Relaxed structures: Pt5Ga

In Pt5Ga, every Ga atom was replaced by Al, Cd, Tl or Pb. Each began in the structure of Pt5Ga, and the atoms and the lattice relaxed within its symmetry.

Pt5Ga (Cmmm), relaxed in PBEsol (our DFT code):
{"group": "Cmmm", "cell": {"a": 3.928, "b": 11.627, "c": 3.898}, "sites": [["Ga", "2c", 0, 0.5, 0.5], ["Pt", "2a", 0, 0, 0], ["Pt", "4i", 0, 0.3338, 0], ["Pt", "4j", 0, 0.1609, 0.5]]}

Pt5Ga (Cmmm), relaxed in GAM (VASP):
{"group": "Cmmm", "cell": {"a": 4.001, "b": 11.774, "c": 3.961}, "sites": [["Ga", "2c", 0, 0.5, 0.5], ["Pt", "2a", 0, 0, 0], ["Pt", "4i", 0, 0.3349, 0], ["Pt", "4j", 0, 0.1622, 0.5]]}

Pt5Ga (Cmmm), relaxed in HSE06 (our DFT code):
{"group": "Cmmm", "cell": {"a": 3.95, "b": 11.67, "c": 3.892}, "sites": [["Ga", "2c", 0, 0.5, 0.5], ["Pt", "2a", 0, 0, 0], ["Pt", "4i", 0, 0.3338, 0], ["Pt", "4j", 0, 0.1594, 0.5]]}

Pt5Ga (Cmmm), relaxed in HSE12s (our DFT code):
{"group": "Cmmm", "cell": {"a": 3.951, "b": 11.645, "c": 3.877}, "sites": [["Ga", "2c", 0, 0.5, 0.5], ["Pt", "2a", 0, 0, 0], ["Pt", "4i", 0, 0.3339, 0], ["Pt", "4j", 0, 0.1594, 0.5]]}

Pt5Al (Cmmm), relaxed in GAM (VASP):
{"group": "Cmmm", "cell": {"a": 3.965, "b": 11.764, "c": 3.959}, "sites": [["Al", "2c", 0, 0.5, 0.5], ["Pt", "2a", 0, 0, 0], ["Pt", "4i", 0, 0.3353, 0], ["Pt", "4j", 0, 0.1609, 0.5]]}

Pt5Cd (Cmmm), relaxed in GAM (VASP):
{"group": "Cmmm", "cell": {"a": 4.042, "b": 12.179, "c": 4.02}, "sites": [["Cd", "2c", 0, 0.5, 0.5], ["Pt", "2a", 0, 0, 0], ["Pt", "4i", 0, 0.3299, 0], ["Pt", "4j", 0, 0.1669, 0.5]]}

Pt5Tl (Cmmm), relaxed in PBEsol (our DFT code):
{"group": "Cmmm", "cell": {"a": 4.051, "b": 11.983, "c": 3.946}, "sites": [["Pt", "2a", 0, 0, 0], ["Pt", "4i", 0, 0.3285, 0], ["Pt", "4j", 0, 0.1675, 0.5], ["Tl", "2c", 0, 0.5, 0.5]]}

Pt5Tl (Cmmm), relaxed in GAM (VASP):
{"group": "Cmmm", "cell": {"a": 4.11, "b": 12.175, "c": 4.061}, "sites": [["Pt", "2a", 0, 0, 0], ["Pt", "4i", 0, 0.3295, 0], ["Pt", "4j", 0, 0.1684, 0.5], ["Tl", "2c", 0, 0.5, 0.5]]}

Pt5Pb (Cmmm), relaxed in GAM (VASP):
{"group": "Cmmm", "cell": {"a": 4.171, "b": 12.188, "c": 4.052}, "sites": [["Pb", "2c", 0, 0.5, 0.5], ["Pt", "2a", 0, 0, 0], ["Pt", "4i", 0, 0.3296, 0], ["Pt", "4j", 0, 0.1681, 0.5]]}

Pt5Pb (Cmmm), relaxed in HSE06 (our DFT code):
{"group": "Cmmm", "cell": {"a": 4.21, "b": 12.022, "c": 3.88}, "sites": [["Pb", "2c", 0, 0.5, 0.5], ["Pt", "2a", 0, 0, 0], ["Pt", "4i", 0, 0.328, 0], ["Pt", "4j", 0, 0.1651, 0.5]]}

Pt5Pb (Cmmm), relaxed in HSE12s (our DFT code):
{"group": "Cmmm", "cell": {"a": 4.22, "b": 11.971, "c": 3.866}, "sites": [["Pb", "2c", 0, 0.5, 0.5], ["Pt", "2a", 0, 0, 0], ["Pt", "4i", 0, 0.3282, 0], ["Pt", "4j", 0, 0.1647, 0.5]]}

Pt5Pb (Cmmm), held on the lattice of Pt5Ga, relaxed in r2SCAN (our DFT code):
{"group": "Cmmm", "cell": {"a": 3.952, "b": 11.68, "c": 3.915}, "sites": [["Pb", "2c", 0, 0.5, 0.5], ["Pt", "2a", 0, 0, 0], ["Pt", "4i", 0, 0.3301, 0], ["Pt", "4j", 0, 0.1671, 0.5]]}

Pt5Pb (Cmmm), held on the lattice of Pt5Ga, relaxed in PBEsol (our DFT code):
{"group": "Cmmm", "cell": {"a": 3.928, "b": 11.627, "c": 3.898}, "sites": [["Pb", "2c", 0, 0.5, 0.5], ["Pt", "2a", 0, 0, 0], ["Pt", "4i", 0, 0.3301, 0], ["Pt", "4j", 0, 0.1674, 0.5]]}

Pt5Pb (Cmmm), held on the lattice of Pt5Ga, relaxed in GAM (VASP):
{"group": "Cmmm", "cell": {"a": 4.0, "b": 11.773, "c": 3.962}, "sites": [["Pb", "2c", 0, 0.5, 0.5], ["Pt", "2a", 0, 0, 0], ["Pt", "4i", 0, 0.3305, 0], ["Pt", "4j", 0, 0.1678, 0.5]]}
